Computed properties of Co2AuZn (C2/m)

The starting structure is that of NiZn (C2/m), with half of the Zn replaced by Au and Ni replaced by Co in one ordered arrangement.

How was it computed?
We optimised the atoms and lattice with plane-wave LDA in VASP, keeping the symmetry. We then ran SCAN (VASP) and all-electron WC (FLEUR) on the result. For comparison we relaxed it with the machine-learned potential PET-OMat-S.

Computing times, on virtual CPUs of a shared server
Method | k-points | One run
LDA (VASP) | 13×13×8 | not given
WC (FLEUR) | 13×13×8 | 12 min on 8 CPUs
SCAN (VASP) | 13×13×8 | not given
PET-OMat-S | n/a | under 1 s on 1 CPU
One run is the wall time to compute the 4-atom cell from scratch, at fixed geometry with those k-points, plus any analysis of its bands, orbitals and charges, which differs between methods.

The density of states is a broadened average over interpolated bands, and can be 20% or more from the value at the Fermi level itself. Bulk Co2AuZn was computed with parallel spins. At its relaxed geometry under LDA, the lower of two antiparallel starts ends about 20 meV per magnetic atom higher, and no other order was tried. The k-mesh alone can make changes of about 3% in the density of states, so its trend here is hardly resolved.

Where are the atoms?
Monoclinic, C2/m (No. 12), with a = 8.576 Å, b = 2.662 Å, c = 4.443 Å, β = 101.2°
Co 4i (0.247, 0, 0.229)
Zn 2b (0, 1/2, 0)
Au 2c (0, 0, 1/2)

What does the calculation predict?
Property | Method and value
Formation energy (eV/atom) | LDA gives 0.141, PET-OMat-S gives 0.128
Spin moment per atom (μB) | LDA gives 0.67, SCAN gives 0.87, WC gives 0.72
Volume per atom (Å³) | LDA gives 12.43, PET-OMat-S gives 13.53
Bulk modulus (GPa) | PET-OMat-S gives 144
Density of states within 0.4 eV of E_F (states/eV per atom) | LDA gives 1.13, SCAN gives 0.58, WC gives 1.03

It has no band gap in LDA, and the states at the Fermi level are mainly Co d.

What is known of its stability?
At 0 K, PET-OMat-S finds no imaginary vibration in a supercell of 64 atoms. In LDA it is unstable against its elements.